Relaxed structures: Rb2Ag4S3

The amount of Pb in Rb2Ag4S3 was varied, by putting it in place of one Ag atom (8-fold site) in cells of 36 and 18 atoms. In each cell the atoms and the lattice relaxed.

Pb substituting for Ag (8-fold site) in Rb2Ag4S3 (C2/m), 6.25% Pb, relaxed in r2SCAN:
36
Lattice="-0.0044 -8.5582 -0.0055 9.1476 -2.1349 -0.0013 -3.7666 4.2846 11.4951" pbc="T T T"
Ag 1.531 -8.57 0.268
Ag 1.582 -4.257 0.255
S 2.511 -6.425 1.305
Ag -0.082 -6.423 1.439
Ag -0.061 -2.133 1.444
S 2.56 -2.128 1.365
Rb 5.171 -8.521 1.742
Rb 5.182 -4.321 1.735
S 7.746 -6.41 2.568
S 7.76 -2.157 2.617
Rb 1.905 -4.291 3.885
Rb 1.901 0.014 3.904
Ag -1.111 -6.342 4.145
Ag -1.045 -2.228 4.171
Ag 5.91 -2.152 4.415
Ag 6.075 -6.4 4.659
S 4.872 -4.269 5.339
S 4.922 -0.008 5.334
S 0.416 -6.501 6.196
S 0.547 -2.051 6.215
Ag -0.538 -4.244 6.482
Pb -1.291 -0.04 6.571
Ag 6.243 -4.913 7.24
Ag 6.284 0.637 7.248
Rb 3.288 -6.413 7.631
Rb 3.665 -2.123 7.622
S -2.18 -4.263 9.061
S -2.324 0.02 9.158
Rb 0.295 -2.119 9.716
Rb 0.24 2.146 9.784
Ag 5.538 -4.243 10.037
Ag 5.529 0.008 10.047
S 2.937 0.019 10.216
S 2.972 -4.277 10.254
Ag 3.904 -2.112 11.351
Ag 3.927 2.136 11.373

Pb substituting for Ag (8-fold site) in Rb2Ag4S3 (C2/m), 6.25% Pb, relaxed in PBEsol:
36
Lattice="-0.0046 -8.4168 -0.0033 9.0363 -2.0993 -0.0097 -3.732 4.2108 11.3284" pbc="T T T"
Ag 1.547 -4.189 0.239
Ag 1.501 -8.427 0.261
S 2.46 -6.319 1.274
S 2.5 -2.093 1.327
Ag -0.096 -6.301 1.44
Ag -0.079 -2.107 1.448
Rb 5.103 -8.379 1.703
Rb 5.116 -4.244 1.693
S 7.642 -6.302 2.522
S 7.682 -2.11 2.557
Rb 1.883 -4.22 3.818
Rb 1.872 0.011 3.839
Ag -1.107 -6.242 4.108
Ag -1.045 -2.194 4.132
Ag 5.865 -2.122 4.327
Ag 5.993 -6.296 4.603
S 4.819 -4.189 5.247
S 4.869 -0.021 5.238
S 0.45 -6.377 6.094
S 0.56 -2.04 6.116
Ag -0.567 -4.183 6.351
Pb -1.265 -0.036 6.47
Ag 6.186 -4.803 7.137
Ag 6.216 0.601 7.144
Rb 3.265 -6.301 7.529
Rb 3.624 -2.092 7.506
S -2.177 -4.197 8.95
S -2.347 0.014 9.034
Rb 0.27 -2.093 9.572
Rb 0.212 2.104 9.632
Ag 5.461 -4.195 9.889
Ag 5.451 0.014 9.894
S 2.928 -4.206 10.112
S 2.898 0.018 10.073
Ag 3.844 -2.081 11.186
Ag 3.858 2.101 11.21

Pb substituting for Ag (8-fold site) in Rb2Ag4S3 (C2/m), 6.25% Pb, relaxed in r2SCAN+rVV10:
36
Lattice="-0.0063 -8.4974 -0.0079 9.0493 -2.1177 -0.0009 -3.7242 4.2565 11.3854" pbc="T T T"
Ag 1.565 -4.223 0.249
Ag 1.522 -8.512 0.265
S 2.504 -6.376 1.297
Ag -0.085 -6.374 1.433
Ag -0.065 -2.122 1.442
S 2.554 -2.114 1.365
Rb 5.109 -8.454 1.716
Rb 5.118 -4.282 1.712
S 7.651 -6.358 2.538
S 7.677 -2.132 2.588
Rb 1.874 -4.264 3.846
Rb 1.88 0.019 3.862
Ag -1.118 -6.292 4.124
Ag -1.044 -2.223 4.156
Ag 5.816 -2.138 4.354
Ag 5.98 -6.349 4.617
S 4.781 -4.233 5.286
S 4.84 -0.007 5.283
S 0.441 -6.455 6.139
S 0.58 -2.035 6.161
Ag -0.53 -4.212 6.433
Pb -1.268 -0.042 6.487
Ag 6.187 -4.847 7.167
Ag 6.234 0.606 7.18
Rb 3.273 -6.366 7.555
Rb 3.623 -2.106 7.554
S -2.134 -4.23 8.973
S -2.3 0.022 9.055
Rb 0.304 -2.101 9.622
Rb 0.257 2.126 9.688
Ag 5.485 -4.225 9.943
Ag 5.479 0.024 9.954
S 2.918 -4.24 10.136
S 2.89 0.025 10.106
Ag 3.864 -2.095 11.232
Ag 3.878 2.128 11.263

Pb substituting for Ag (8-fold site) in Rb2Ag4S3 (C2/m), 6.25% Pb, relaxed in HSE06:
36
Lattice="-0.0058 -8.6285 -0.0041 9.177 -2.1509 0.0033 -3.7729 4.3172 11.5442" pbc="T T T"
Ag 1.578 -8.636 0.263
Ag 1.64 -4.298 0.258
S 2.503 -6.479 1.309
S 2.535 -2.142 1.358
Ag -0.083 -6.484 1.47
Ag -0.068 -2.147 1.474
Rb 5.193 -8.594 1.731
Rb 5.211 -4.336 1.729
S 7.779 -6.458 2.602
S 7.797 -2.161 2.636
Rb 1.918 -4.326 3.897
Rb 1.905 0.012 3.927
Ag -1.13 -6.391 4.183
Ag -1.061 -2.262 4.212
Ag 5.919 -2.169 4.422
Ag 6.005 -6.456 4.613
S 4.913 -4.298 5.347
S 4.959 -0.013 5.344
S 0.398 -6.568 6.24
S 0.514 -2.049 6.254
Ag -0.422 -4.285 6.624
Pb -1.302 -0.033 6.617
Ag 6.273 -4.972 7.236
Ag 6.318 0.657 7.242
Rb 3.683 -2.142 7.646
Rb 3.29 -6.474 7.681
S -2.201 -4.301 9.065
S -2.315 0.016 9.205
Rb 0.289 -2.138 9.776
Rb 0.225 2.155 9.844
Ag 5.573 -4.269 10.067
Ag 5.561 -0.01 10.073
S 3.011 -4.311 10.307
S 2.985 0.018 10.283
Ag 3.868 -2.137 11.415
Ag 3.905 2.158 11.433

Pb substituting for Ag (8-fold site) in Rb2Ag4S3 (C2/m), 12.5% Pb, spin-polarized, relaxed in r2SCAN:
18
Lattice="0 -4.2543 0 -9.1792 2.1271 0.1465 3.9609 0 -11.8041" pbc="T T T"
Ag -3.723 -2.127 -11.474
S -2.655 0 -10.376
Ag -5.259 0 -10.15
Rb -0.025 -2.127 -10.021
S 2.528 0 -9.153
Rb -3.205 -2.127 -7.799
Ag -6.331 0 -7.503
Ag 0.741 0 -7.154
S -0.238 -2.127 -6.178
S -4.61 0 -5.54
Pb -6.285 -2.127 -5.067
Ag 0.875 -2.127 -3.964
Rb -1.821 0 -3.875
S -7.741 -2.127 -2.371
Rb -5.17 0 -1.646
S -2.56 -2.127 -1.267
Ag 0.037 -2.127 -1.285
Ag -1.522 0 -0.095

Pb substituting for Ag (8-fold site) in Rb2Ag4S3 (C2/m), 12.5% Pb, spin-polarized, relaxed in PBEsol:
18
Lattice="0 -4.1874 0 -9.0455 2.0937 0.1641 3.9279 0 -11.6791" pbc="T T T"
Ag -3.649 -2.094 -11.336
S -2.62 0 -10.264
Ag -5.182 0 -10.01
Rb -0.007 -2.094 -9.918
S 2.517 0 -9.077
Rb -3.138 -2.094 -7.713
Ag -6.219 0 -7.389
Ag 0.766 0 -7.105
S -0.178 -2.094 -6.112
S -4.495 0 -5.504
Pb -6.18 -2.094 -4.991
Ag 0.894 -2.094 -3.914
Rb -1.787 0 -3.813
S -7.659 -2.094 -2.295
Rb -5.11 0 -1.603
Ag 0.033 -2.094 -1.278
S -2.522 -2.094 -1.231
Ag -1.521 0 -0.082

Pb substituting for Ag (8-fold site) in Rb2Ag4S3 (C2/m), 12.5% Pb, spin-polarized, relaxed in r2SCAN+rVV10:
18
Lattice="0 -4.2277 0 -9.0818 2.1138 0.1455 3.9194 0 -11.6967" pbc="T T T"
Ag -3.669 -2.114 -11.359
S -2.599 0 -10.269
Ag -5.2 0 -10.044
Rb -0.026 -2.114 -9.932
S 2.506 0 -9.078
Rb -3.176 -2.114 -7.726
Ag -6.278 0 -7.414
Ag 0.71 0 -7.106
S -0.271 -2.114 -6.131
S -4.537 0 -5.478
Pb -6.219 -2.114 -5.018
Ag 0.867 -2.114 -3.942
Rb -1.796 0 -3.833
S -7.654 -2.114 -2.341
Rb -5.108 0 -1.646
S -2.545 -2.114 -1.272
Ag 0.047 -2.114 -1.274
Ag -1.512 0 -0.096

Pb substituting for Ag (8-fold site) in Rb2Ag4S3 (C2/m), 12.5% Pb, spin-polarized, relaxed in HSE06:
18
Lattice="0 -4.274 0 -9.222 2.137 0.1489 3.9815 0 -11.8682" pbc="T T T"
Ag -3.69 -2.137 -11.547
S -2.683 0 -10.435
Ag -5.273 0 -10.193
Rb -0.013 -2.137 -10.088
S 2.553 0 -9.183
Rb -3.207 -2.137 -7.834
Ag -6.365 0 -7.541
Ag 0.705 0 -7.193
S -0.214 -2.137 -6.212
S -4.652 0 -5.56
Pb -6.308 -2.137 -5.111
Ag 0.89 -2.137 -3.993
Rb -1.843 0 -3.892
S -7.783 -2.137 -2.399
Rb -5.2 0 -1.64
S -2.555 -2.137 -1.258
Ag 0.037 -2.137 -1.303
Ag -1.565 0 -0.092
